Relaxed structures: ZrSe

In ZrSe, one Zr atom in 18 was replaced by Hf or Pb. All runs used one cell of 36 atoms, in which the atoms and the lattice relaxed.

Hf substituting for Zr in ZrSe (P63/mmc), 1 in 18, relaxed in PBE (VASP):
{"group": "R-3m", "cell": {"a": 10.557, "c": 22.395}, "sites": [["Hf", "3a", 0, 0, 0], ["Se", "18h", 0.1104, 0.2208, 0.917], ["Se", "18h", 0.1109, 0.5555, 0.9168], ["Se", "18h", 0.111, 0.5555, 0.2499], ["Zr", "3b", 0, 0, 0.5], ["Zr", "6c", 0, 0, 0.167], ["Zr", "6c", 0, 0, 0.3334], ["Zr", "18f", 0, 0.3327, 0], ["Zr", "18g", 0, 0.3334, 0.5]]}

Pb substituting for Zr in ZrSe (P63/mmc), 1 in 18, relaxed in PBE (VASP):
{"group": "R-3m", "cell": {"a": 10.672, "c": 22.513}, "sites": [["Pb", "3a", 0, 0, 0], ["Se", "18h", 0.0992, 0.5496, 0.5768], ["Se", "18h", 0.1098, 0.2195, 0.5857], ["Se", "18h", 0.11, 0.555, 0.9159], ["Zr", "3b", 0, 0, 0.5], ["Zr", "6c", 0, 0, 0.1661], ["Zr", "6c", 0, 0, 0.3312], ["Zr", "18f", 0, 0.3383, 0], ["Zr", "18g", 0, 0.3231, 0.5]]}
